TbCd2Ga (Fm-3m)

This crystal was modelled from TbAg2Ga (Fm-3m; itself made from TbAg2Al by substitution) by replacing Ag by Cd.

The geometry is from PBEsol (VASP, 500 eV cutoff) under symmetry constraints. Values from the machine-learned potential MACE-MPA-0 follow a separate relaxation.

Computing times, on virtual CPUs of a shared server
Method | k-points | One run
PBEsol (VASP) | 9×9×9 | 2.1 min on 4 CPUs
MACE-MPA-0 | n/a | under 1 s on 1 CPU
One run is the wall time to compute the 4-atom cell from scratch, at fixed geometry with those k-points, plus any analysis of its bands, orbitals and charges, which differs between methods.

A machine-learned potential finds that this structure, once disturbed, distorts and gains at least 70 meV per atom. The density of states is a broadened average over interpolated bands, and can be 20% or more from the value at the Fermi level itself. PBEsol: Without U the 4f levels lie too near the Fermi level. The Fermi velocity is from interpolated bands, which at times puts it 10 to 20% too low. The spins were started parallel, and another order may lie lower.

data_TbCd2Ga
_symmetry_space_group_name_H-M 'Fm-3m'
_symmetry_Int_Tables_number 225
_cell_length_a 7.002
_cell_length_b 7.002
_cell_length_c 7.002
_cell_angle_alpha 90
_cell_angle_beta 90
_cell_angle_gamma 90
loop_
_atom_site_label
_atom_site_fract_x
_atom_site_fract_y
_atom_site_fract_z
Ga1 0 0 0.5
Cd1 0.25 0.25 0.25
Tb1 0 0 0

Formation energy (eV/atom): PBEsol gives −0.231, MACE-MPA-0 gives −0.202
Spin moment per atom (μB): PBEsol gives 1.44
Volume per atom (Å³): PBEsol gives 21.46, MACE-MPA-0 gives 22.78
Density of states at E_F (states/eV per atom): PBEsol gives 2.11
Mean Fermi velocity (10⁵ m/s): PBEsol gives 1.4

It has no band gap in PBEsol, and the states at the Fermi level are mainly Tb f. Local-orbital PBE in the program PySCF disagrees on the density of states at E_F, giving 1.51 states/eV per atom.

At 0 K, MACE-MPA-0 finds almost no stiffness against one strain.